Relaxed structures: Ru2CuAl3

In Ru2CuAl3, every Ru atom was replaced by Co, Ni or Ag. Each began in the structure of Ru2CuAl3, and the atoms and the lattice relaxed within its symmetry.

Ru2CuAl3 (Cmmm), relaxed in optB88-vdW (VASP):
{"group": "Cmmm", "cell": {"a": 4.155, "b": 12.633, "c": 3.067}, "sites": [["Al", "2c", 0, 0.5, 0.5], ["Al", "4j", 0, 0.174, 0.5], ["Cu", "2a", 0, 0, 0], ["Ru", "4i", 0, 0.3414, 0]]}

Ru2CuAl3 (Cmmm), relaxed in r2SCAN+rVV10 (our DFT code):
{"group": "Cmmm", "cell": {"a": 4.117, "b": 12.464, "c": 3.045}, "sites": [["Al", "2c", 0, 0.5, 0.5], ["Al", "4j", 0, 0.1732, 0.5], ["Cu", "2a", 0, 0, 0], ["Ru", "4i", 0, 0.341, 0]]}

Ru2CuAl3 (Cmmm), relaxed in mBEEF (VASP):
{"group": "Cmmm", "cell": {"a": 4.113, "b": 12.457, "c": 3.03}, "sites": [["Al", "2c", 0, 0.5, 0.5], ["Al", "4j", 0, 0.1733, 0.5], ["Cu", "2a", 0, 0, 0], ["Ru", "4i", 0, 0.3406, 0]]}

Ru2CuAl3 (Cmmm), relaxed in HSE12s (our DFT code):
{"group": "Cmmm", "cell": {"a": 4.106, "b": 12.463, "c": 3.043}, "sites": [["Al", "2c", 0, 0.5, 0.5], ["Al", "4j", 0, 0.1754, 0.5], ["Cu", "2a", 0, 0, 0], ["Ru", "4i", 0, 0.3415, 0]]}

Ru2CuAl3 (Cmmm), relaxed in rev-vdW-DF2 (CP2K):
{"group": "Cmmm", "cell": {"a": 4.154, "b": 12.616, "c": 3.063}, "sites": [["Al", "2c", 0, 0.5, 0.5], ["Al", "4j", 0, 0.174, 0.5], ["Cu", "2a", 0, 0, 0], ["Ru", "4i", 0, 0.3412, 0]]}

Co2CuAl3 (Cmmm), relaxed in r2SCAN (our DFT code):
{"group": "Cmmm", "cell": {"a": 4.076, "b": 12.264, "c": 2.829}, "sites": [["Al", "2c", 0, 0.5, 0.5], ["Al", "4j", 0, 0.1728, 0.5], ["Co", "4i", 0, 0.3355, 0], ["Cu", "2a", 0, 0, 0]]}

Co2CuAl3 (Cmmm), relaxed in r2SCAN+rVV10 (our DFT code):
{"group": "Cmmm", "cell": {"a": 4.066, "b": 12.235, "c": 2.824}, "sites": [["Al", "2c", 0, 0.5, 0.5], ["Al", "4j", 0, 0.1727, 0.5], ["Co", "4i", 0, 0.3355, 0], ["Cu", "2a", 0, 0, 0]]}

Co2CuAl3 (Cmmm), relaxed in mBEEF (VASP):
{"group": "Cmmm", "cell": {"a": 4.063, "b": 12.232, "c": 2.814}, "sites": [["Al", "2c", 0, 0.5, 0.5], ["Al", "4j", 0, 0.1725, 0.5], ["Co", "4i", 0, 0.3349, 0], ["Cu", "2a", 0, 0, 0]]}

Co2CuAl3 (Cmmm), relaxed in HSE12s (our DFT code):
{"group": "Cmmm", "cell": {"a": 4.077, "b": 12.29, "c": 2.796}, "sites": [["Al", "2c", 0, 0.5, 0.5], ["Al", "4j", 0, 0.1737, 0.5], ["Co", "4i", 0, 0.3334, 0], ["Cu", "2a", 0, 0, 0]]}

Co2CuAl3 (Cmmm), relaxed in HSE06 (our DFT code):
{"group": "Cmmm", "cell": {"a": 4.086, "b": 12.273, "c": 2.81}, "sites": [["Al", "2c", 0, 0.5, 0.5], ["Al", "4j", 0, 0.1737, 0.5], ["Co", "4i", 0, 0.3349, 0], ["Cu", "2a", 0, 0, 0]]}

Ni2CuAl3 (Cmmm), relaxed in mBEEF (VASP):
{"group": "Cmmm", "cell": {"a": 4.056, "b": 12.191, "c": 2.906}, "sites": [["Al", "2c", 0, 0.5, 0.5], ["Al", "4j", 0, 0.1711, 0.5], ["Cu", "2a", 0, 0, 0], ["Ni", "4i", 0, 0.3349, 0]]}

Ni2CuAl3 (Cmmm), relaxed in HSE12s (our DFT code):
{"group": "Cmmm", "cell": {"a": 4.117, "b": 12.349, "c": 2.864}, "sites": [["Al", "2c", 0, 0.5, 0.5], ["Al", "4j", 0, 0.1734, 0.5], ["Cu", "2a", 0, 0, 0], ["Ni", "4i", 0, 0.3363, 0]]}

Ag2CuAl3 (Cmmm), relaxed in PBEsol (our DFT code):
{"group": "Cmmm", "cell": {"a": 4.017, "b": 11.995, "c": 3.784}, "sites": [["Ag", "4i", 0, 0.3366, 0], ["Al", "2c", 0, 0.5, 0.5], ["Al", "4j", 0, 0.1599, 0.5], ["Cu", "2a", 0, 0, 0]]}

Ag2CuAl3 (Cmmm), relaxed in optB88-vdW (VASP):
{"group": "Cmmm", "cell": {"a": 4.058, "b": 12.139, "c": 3.871}, "sites": [["Ag", "4i", 0, 0.3367, 0], ["Al", "2c", 0, 0.5, 0.5], ["Al", "4j", 0, 0.1593, 0.5], ["Cu", "2a", 0, 0, 0]]}

Ag2CuAl3 (Cmmm), relaxed in r2SCAN+rVV10 (our DFT code):
{"group": "Cmmm", "cell": {"a": 3.997, "b": 11.944, "c": 3.822}, "sites": [["Ag", "4i", 0, 0.337, 0], ["Al", "2c", 0, 0.5, 0.5], ["Al", "4j", 0, 0.1599, 0.5], ["Cu", "2a", 0, 0, 0]]}

Ag2CuAl3 (Cmmm), relaxed in mBEEF (VASP):
{"group": "Cmmm", "cell": {"a": 4.07, "b": 12.156, "c": 3.672}, "sites": [["Ag", "4i", 0, 0.3362, 0], ["Al", "2c", 0, 0.5, 0.5], ["Al", "4j", 0, 0.1593, 0.5], ["Cu", "2a", 0, 0, 0]]}

Ag2CuAl3 (Cmmm), relaxed in HSE12s (our DFT code):
{"group": "Cmmm", "cell": {"a": 4.036, "b": 11.96, "c": 3.947}, "sites": [["Ag", "4i", 0, 0.3371, 0], ["Al", "2c", 0, 0.5, 0.5], ["Al", "4j", 0, 0.1604, 0.5], ["Cu", "2a", 0, 0, 0]]}

Ag2CuAl3 (Cmmm), relaxed in HSE06 (our DFT code):
{"group": "Cmmm", "cell": {"a": 4.034, "b": 11.968, "c": 3.915}, "sites": [["Ag", "4i", 0, 0.3371, 0], ["Al", "2c", 0, 0.5, 0.5], ["Al", "4j", 0, 0.1602, 0.5], ["Cu", "2a", 0, 0, 0]]}

Ag2CuAl3 (Cmmm), relaxed in rev-vdW-DF2 (CP2K):
{"group": "Cmmm", "cell": {"a": 4.062, "b": 12.138, "c": 3.889}, "sites": [["Ag", "4i", 0, 0.3365, 0], ["Al", "2c", 0, 0.5, 0.5], ["Al", "4j", 0, 0.159, 0.5], ["Cu", "2a", 0, 0, 0]]}

Ag2CuAl3 (Cmmm), held on the lattice of Ru2CuAl3, relaxed in r2SCAN (our DFT code):
{"group": "Cmmm", "cell": {"a": 4.126, "b": 12.496, "c": 3.05}, "sites": [["Ag", "4i", 0, 0.3307, 0], ["Al", "2c", 0, 0.5, 0.5], ["Al", "4j", 0, 0.1549, 0.5], ["Cu", "2a", 0, 0, 0]]}

Ag2CuAl3 (Cmmm), held on the lattice of Ru2CuAl3, relaxed in PBEsol (our DFT code):
{"group": "Cmmm", "cell": {"a": 4.12, "b": 12.48, "c": 3.043}, "sites": [["Ag", "4i", 0, 0.3306, 0], ["Al", "2c", 0, 0.5, 0.5], ["Al", "4j", 0, 0.1551, 0.5], ["Cu", "2a", 0, 0, 0]]}

Ag2CuAl3 (Cmmm), held on the lattice of Ru2CuAl3, relaxed in r2SCAN+rVV10 (our DFT code):
{"group": "Cmmm", "cell": {"a": 4.117, "b": 12.464, "c": 3.045}, "sites": [["Ag", "4i", 0, 0.3307, 0], ["Al", "2c", 0, 0.5, 0.5], ["Al", "4j", 0, 0.155, 0.5], ["Cu", "2a", 0, 0, 0]]}

Ag2CuAl3 (Cmmm), held on the lattice of Ru2CuAl3, relaxed in mBEEF (VASP):
{"group": "Cmmm", "cell": {"a": 4.113, "b": 12.457, "c": 3.029}, "sites": [["Ag", "4i", 0, 0.3316, 0], ["Al", "2c", 0, 0.5, 0.5], ["Al", "4j", 0, 0.156, 0.5], ["Cu", "2a", 0, 0, 0]]}

Ag2CuAl3 (Cmmm), held on the lattice of Ru2CuAl3, relaxed in HSE12s (our DFT code):
{"group": "Cmmm", "cell": {"a": 4.106, "b": 12.464, "c": 3.043}, "sites": [["Ag", "4i", 0, 0.3312, 0], ["Al", "2c", 0, 0.5, 0.5], ["Al", "4j", 0, 0.1553, 0.5], ["Cu", "2a", 0, 0, 0]]}

Ag2CuAl3 (Cmmm), held on the lattice of Ru2CuAl3, relaxed in HSE06 (our DFT code):
{"group": "Cmmm", "cell": {"a": 4.112, "b": 12.477, "c": 3.055}, "sites": [["Ag", "4i", 0, 0.3313, 0], ["Al", "2c", 0, 0.5, 0.5], ["Al", "4j", 0, 0.1555, 0.5], ["Cu", "2a", 0, 0, 0]]}
